Relaxed structures: Ba2SrV2O8

One point defect at a time was put into Ba2SrV2O8: V vacancy; Sr-on-Ba antisite; Sr interstitial. The perfect cell has 26 atoms. Its lattice was held, and the atoms relaxed.

Ba2SrV2O8 (R-3m), relaxed in r2SCAN (VASP):
{"group": "R-3m", "cell": {"a": 5.747, "c": 21.059}, "sites": [["Ba", "6c", 0, 0, 0.2033], ["O", "6c", 0, 0, 0.3235], ["O", "18h", 0.0068, 0.5034, 0.2358], ["Sr", "3a", 0, 0, 0], ["V", "6c", 0, 0, 0.4038]]}

A neutral V vacancy in Ba2SrV2O8 (R-3m), 26-atom cell, spin-polarized, relaxed in r2SCAN (VASP) (doubtful: the cell's symmetry or starting geometry may have kept it from a lower structure):
25
Lattice="5.7472 0 0 -2.8736 4.9772 0 -2.8736 -1.6591 14.0392" pbc="T T T"
Sr 0 0 0.07
O 2.874 1.659 0.069
O 0 3.318 1.603
O 0 1.701 1.938
O -1.4 4.127 1.938
O 1.4 4.127 1.938
Ba 2.874 1.659 2.591
Ba 0 0 4.175
O 2.874 -0.031 4.914
O -1.41 2.504 4.914
O 1.41 2.504 4.914
V 0 3.318 5.464
O 0 0 6.778
Sr 2.874 1.659 6.891
O 0 3.318 7.165
V 0 0 8.461
O -1.409 0.814 9.045
O 1.409 0.814 9.045
O -2.874 3.35 9.045
Ba 0 3.318 9.658
Ba -2.874 1.659 11.182
O -1.421 -0.82 11.909
O 1.421 -0.82 11.909
O 0 1.641 11.909
V 0 0 12.438

A neutral V vacancy in Ba2SrV2O8 (R-3m), 26-atom cell, spin-polarized, relaxed in PBEsol (VASP) (doubtful: the cell's symmetry or starting geometry may have kept it from a lower structure):
25
Lattice="5.697 0 0 -2.8485 4.9337 0 -2.8485 -1.6446 13.9312" pbc="T T T"
Sr 0 0 0.079
O 2.848 1.645 0.076
O 0 3.289 1.598
O 0 1.68 1.938
O -1.394 4.094 1.938
O 1.394 4.094 1.938
Ba 2.848 1.645 2.576
Ba 0 0 4.139
O 2.848 -0.019 4.866
O -1.408 2.476 4.866
O 1.408 2.476 4.866
V 0 3.289 5.418
O 0 0 6.714
Sr 2.848 1.645 6.834
O 0 3.289 7.118
V 0 0 8.396
O -1.407 0.813 8.98
O 1.407 0.813 8.98
O -2.848 3.309 8.98
Ba 0 3.289 9.587
Ba -2.848 1.645 11.085
O -1.419 -0.819 11.808
O 1.419 -0.819 11.808
O 0 1.639 11.808
V 0 0 12.337

A neutral Sr-on-Ba antisite in Ba2SrV2O8 (R-3m), 26-atom cell, relaxed in r2SCAN (VASP):
26
Lattice="5.7472 0 0 -2.8736 4.9772 0 -2.8736 -1.6591 14.0392" pbc="T T T"
Sr 0 0 0.041
O 2.874 1.659 0.216
V 0 3.318 1.564
O 0 1.689 2.138
O -1.411 4.133 2.138
O 1.411 4.133 2.138
Ba 2.874 1.659 2.771
Sr 0 0 4.285
O 2.874 -0.031 4.937
O -1.41 2.504 4.937
O 1.41 2.504 4.937
V 0 3.318 5.5
O 0 0 6.727
Sr 2.874 1.659 6.973
O 0 3.318 7.193
V 0 0 8.431
O -1.401 0.809 9.023
O 1.401 0.809 9.023
O -2.874 3.359 9.023
Ba 0 3.318 9.723
Ba -2.874 1.659 11.323
O -1.409 -0.813 11.994
O 1.409 -0.813 11.994
O 0 1.627 11.994
V 0 0 12.564
O -2.874 1.659 13.906

A neutral Sr-on-Ba antisite in Ba2SrV2O8 (R-3m), 26-atom cell, relaxed in PBEsol (VASP):
26
Lattice="5.697 0 0 -2.8485 4.9337 0 -2.8485 -1.6446 13.9312" pbc="T T T"
Sr 0 0 0.038
O 2.848 1.645 0.222
V 0 3.289 1.554
O 0 1.662 2.128
O -1.409 4.103 2.128
O 1.409 4.103 2.128
Ba 2.848 1.645 2.749
Sr 0 0 4.248
O 2.848 -0.018 4.891
O -1.408 2.476 4.891
O 1.408 2.476 4.891
V 0 3.289 5.454
O 0 0 6.669
Sr 2.848 1.645 6.92
O 0 3.289 7.146
V 0 0 8.37
O -1.399 0.808 8.965
O 1.399 0.808 8.965
O -2.848 3.318 8.965
Ba 0 3.289 9.652
Ba -2.848 1.645 11.233
O -1.407 -0.812 11.893
O 1.407 -0.812 11.893
O 0 1.624 11.893
V 0 0 12.463
O -2.848 1.645 13.789

A neutral Sr interstitial in Ba2SrV2O8 (R-3m), 26-atom cell, spin-polarized, relaxed in r2SCAN (VASP):
{"group": "R-3m", "cell": {"a": 5.747, "c": 42.117}, "sites": [["Ba", "6c", 0, 0, 0.1544], ["Ba", "6c", 0, 0, 0.3571], ["O", "6c", 0, 0, 0.0995], ["O", "6c", 0, 0, 0.413], ["O", "18h", 0.005, 0.5025, 0.6261], ["O", "18h", 0.0086, 0.5043, 0.1329], ["Sr", "3a", 0, 0, 0], ["Sr", "6c", 0, 0, 0.2477], ["V", "6c", 0, 0, 0.0603], ["V", "6c", 0, 0, 0.4533]]}

A neutral Sr interstitial in Ba2SrV2O8 (R-3m), 26-atom cell, spin-polarized, relaxed in PBEsol (VASP):
{"group": "R-3m", "cell": {"a": 5.697, "c": 41.793}, "sites": [["Ba", "6c", 0, 0, 0.1429], ["Ba", "6c", 0, 0, 0.3456], ["O", "6c", 0, 0, 0.0872], ["O", "6c", 0, 0, 0.4005], ["O", "18h", 0.0044, 0.5022, 0.1254], ["O", "18h", 0.0062, 0.5031, 0.6331], ["Sr", "3b", 0, 0, 0.5], ["Sr", "6c", 0, 0, 0.253], ["V", "6c", 0, 0, 0.0467], ["V", "6c", 0, 0, 0.4401]]}
